Relaxed structures: BaO3

The amount of P in BaO3 was varied, by putting it in place of one O atom (5-fold site) in cells of 32, 16 and 8 atoms. In each cell the atoms and the lattice relaxed.

BaO3 (Aea2), relaxed in HSE06 (our DFT code):
{"group": "Aea2", "cell": {"a": 6.018, "b": 7.059, "c": 6.4}, "sites": [["Ba", "4a", 0, 0, 0.9948], ["O", "4a", 0, 0, 0.4747], ["O", "8b", 0.1019, 0.1385, 0.6052]]}

BaO3 (Aea2), relaxed in PBEsol (our DFT code):
{"group": "Aea2", "cell": {"a": 5.827, "b": 7.132, "c": 6.3}, "sites": [["Ba", "4a", 0, 0, 0.9971], ["O", "4a", 0, 0, 0.4716], ["O", "8b", 0.0963, 0.1438, 0.6056]]}

BaO3 (Aea2), relaxed in r2SCAN+D3(BJ) (VASP):
{"group": "Aea2", "cell": {"a": 5.822, "b": 7.231, "c": 6.282}, "sites": [["Ba", "4a", 0, 0, 0.9998], ["O", "4a", 0, 0, 0.4694], ["O", "8b", 0.0923, 0.1455, 0.6054]]}

P substituting for O (5-fold site) in BaO3 (Aea2), 4.17% P, spin-polarized, relaxed in PBEsol (our DFT code):
32
Lattice="6.0495 -0.0077 6.428 -6.0495 0.0077 6.428 -6.0417 -6.9387 0" pbc="T T T"
O -3.021 -3.469 3.005
P 0 0 3.084
O -2.246 -4.348 3.849
O -3.796 -2.591 3.849
O -5.221 -5.955 4.017
O -0.821 -0.983 4.017
O -3.025 -6.915 6.282
O -6.103 -3.525 6.264
Ba -3.021 -3.469 6.295
O 0.061 -3.414 6.264
O -3.016 -0.023 6.282
Ba 0 0 6.447
O -0.618 -4.425 7.046
O -5.424 -2.514 7.046
O -9.712 -5.982 7.116
O -3.667 -5.941 7.138
O -2.375 -0.998 7.138
O 3.671 -0.956 7.116
O -6.72 -4.46 7.174
O 0.678 -2.478 7.174
O 0 0 9.405
O -3.021 -3.469 9.526
Ba -8.861 -6.858 9.577
Ba -0.11 -3.563 9.563
Ba -5.931 -3.376 9.563
Ba 2.819 -0.08 9.577
O -5.509 -5.903 10.251
O -0.533 -1.036 10.251
O -2.494 -4.517 10.374
O -3.547 -2.422 10.374
Ba 0 0 12.744
Ba -3.021 -3.469 12.849

P substituting for O (5-fold site) in BaO3 (Aea2), 8.33% P, spin-polarized, relaxed in HSE06 (our DFT code):
16
Lattice="0 0 6.6552 0.0088 -6.8542 0 6.2906 -3.4356 3.3276" pbc="T T T"
O 0.643 -2.474 0.705
Ba 3.323 -6.839 3.198
Ba 0.004 -3.427 3.221
O 3.098 -3.373 3.199
P 0 0 3.18
O 5.656 -7.816 4.033
O 3.819 -4.293 4.019
O 2.398 -2.461 4.048
O 0.853 -5.897 4.097
O 3.201 -6.917 6.527
Ba 2.976 -3.451 6.526
O 0.004 -3.427 6.514
Ba 0 0 6.581
O 2.48 -5.997 7.347
O 3.902 -7.829 7.376
O 5.446 -4.393 7.425

P substituting for O (5-fold site) in BaO3 (Aea2), 8.33% P, spin-polarized, relaxed in PBEsol (our DFT code):
16
Lattice="0 0 6.564 -0.0018 -6.8622 0 6.1396 -3.4302 3.282" pbc="T T T"
O 0.583 -2.424 0.725
O 3.005 -3.337 3.149
P 0 0 3.08
Ba 3.267 -6.841 3.172
Ba -0.001 -3.431 3.191
O 5.555 -7.868 4.007
O 0.837 -5.888 4.012
O 3.706 -4.303 3.962
O 2.329 -2.399 4.023
O 3.132 -6.955 6.431
O -0.001 -3.431 6.425
Ba 2.871 -3.451 6.454
Ba 0 0 6.456
O 2.432 -5.99 7.244
O 3.809 -7.893 7.305
O 5.301 -4.404 7.294

P substituting for O (5-fold site) in BaO3 (Aea2), 8.33% P, spin-polarized, relaxed in r2SCAN (our DFT code):
16
Lattice="0 0 6.6136 0.0012 -6.9373 0 6.1964 -3.4705 3.3068" pbc="T T T"
O 0.579 -2.459 0.715
P 0 0 3.129
Ba 3.299 -6.913 3.201
Ba 0.001 -3.469 3.222
O 3.032 -3.374 3.169
O 5.619 -7.948 4.022
O 3.73 -4.347 3.985
O 0.832 -5.961 4.051
O 2.359 -2.432 4.051
O 3.166 -7.034 6.476
O 0.001 -3.469 6.461
Ba 2.898 -3.494 6.508
Ba 0 0 6.513
O 2.468 -6.061 7.292
O 3.839 -7.976 7.358
O 5.366 -4.447 7.357

P substituting for O (5-fold site) in BaO3 (Aea2), 16.7% P, spin-polarized, relaxed in HSE06 (our DFT code):
8
Lattice="-0.0127 3.3585 -3.396 0.0127 -3.3585 -3.396 -6.6128 0.0255 0" pbc="T T T"
Ba -3.306 0.013 -3.591
P 0 0 -3.539
O -4.088 -2.493 -2.684
O -2.525 2.519 -2.684
O -0.897 -0.905 -2.623
O -5.716 0.93 -2.623
O -3.306 0.013 -0.12
Ba 0 0 -0.068

P substituting for O (5-fold site) in BaO3 (Aea2), 16.7% P, spin-polarized, relaxed in PBEsol (our DFT code):
8
Lattice="-0.0157 3.3228 -3.358 0.0157 -3.3228 -3.358 -6.5311 0.0315 0" pbc="T T T"
Ba -3.266 0.016 -3.554
P 0 0 -3.515
O -4.052 -2.44 -2.645
O -0.902 -0.914 -2.584
O -5.63 0.946 -2.584
O -2.479 2.471 -2.645
O -3.266 0.016 -0.129
Ba 0 0 -0.076

P substituting for O (5-fold site) in BaO3 (Aea2), 16.7% P, spin-polarized, relaxed in r2SCAN (our DFT code):
8
Lattice="-0.0124 3.3518 -3.3957 0.0124 -3.3518 -3.3957 -6.5986 0.025 0" pbc="T T T"
Ba -3.299 0.012 -3.594
P 0 0 -3.537
O -4.092 -2.471 -2.679
O -2.506 2.496 -2.679
O -0.902 -0.908 -2.615
O -5.697 0.933 -2.615
O -3.299 0.012 -0.131
Ba 0 0 -0.079

P substituting for O (5-fold site) in BaO3 (Aea2), 16.7% P, spin-polarized, relaxed in LDA (Quantum ESPRESSO) (doubtful):
8
Lattice="-0.0218 3.2421 -3.2788 0.0218 -3.2421 -3.2788 -6.6123 0.0425 0" pbc="T T T"
P 0 0 -3.457
Ba -3.306 0.021 -3.423
O -4.132 -2.407 -2.585
O -2.48 2.449 -2.585
O -0.954 -0.837 -2.522
O -5.658 0.879 -2.522
O -3.306 0.021 -0.15
Ba 0 0 -0.068

P substituting for O (5-fold site) in BaO3 (Aea2), 16.7% P, spin-polarized, relaxed in r2SCAN+D3(BJ) (VASP):
8
Lattice="-0.0089 3.3382 -3.3691 0.0089 -3.3382 -3.3691 -6.5656 0.0181 0" pbc="T T T"
Ba -3.283 0.009 -3.556
P 0 0 -3.516
O -4.084 -2.454 -2.654
O -2.481 2.472 -2.654
O -0.898 -0.909 -2.594
O -5.668 0.927 -2.594
O -3.283 0.009 -0.139
Ba 0 0 -0.084
